Monoclinic Si5C3Ge2 from first principles

The starting structure is that of SiC (F-43m), with 2/5 of the C replaced by Ge in one ordered arrangement.

Method
GPAW relaxed the cell in PBEsol, with GPAW's PBE PAW data sets, plane waves to 500 eV, Gaussian smearing of 0.02 eV. That geometry also served for the hybrid HSE06 (VASP). A copy was also relaxed with the machine-learned potential PET-MAD-S 1.6.

Computing times, on virtual CPUs of a shared server
Method | k-points | One run
PBEsol (GPAW) | 6×6×5 | 92 s on 2 CPUs
r2SCAN (VASP) | 6×6×5 | not given
HSE06 (VASP) | 4×4×3 | not given
PET-MAD-S 1.6 | n/a | under 1 s on 1 CPU
One run is the wall time to compute the 10-atom cell from scratch, at fixed geometry with those k-points, plus any analysis of its bands, orbitals and charges, which differs between methods.

The formation energy's elemental references include diamond-cubic C.

Structure
The crystal is monoclinic (C2). Its primitive cell in POSCAR format:
Si5C3Ge2
1.0
5.2924 -2.4128 0.0294
5.2924 2.4128 0.0294
-5.2627 0 5.4126
C Si Ge
3 5 2
Direct
0.8172 0.4139 0.8246
0.5861 0.1828 0.1754
0.2038 0.7962 0
0.398 0.4869 0.7551
0.1732 0.1988 0.0633
0.8553 0.1447 0.5
0.8012 0.8268 0.9367
0.5131 0.602 0.2449
0.006 0.6039 0.3984
0.3961 0.994 0.6016

Properties
Band gap (eV): PBEsol gives 0.45, HSE06 gives 1.17
Formation energy (eV/atom): PBEsol gives 0.134, PET-MAD-S 1.6 gives 0.144
Volume per atom (Å³): PBEsol gives 13.90, PET-MAD-S 1.6 gives 13.85
Bulk modulus (GPa): PBEsol gives 144, PET-MAD-S 1.6 gives 140

In PBEsol the gap is nearly direct; the valence edge is mainly C p, Si p and Ge p; the conduction edge is mainly Si p and Ge s.

Stability
At 0 K, PBEsol finds no imaginary vibration at the zone centre. In PBEsol it is unstable against its elements.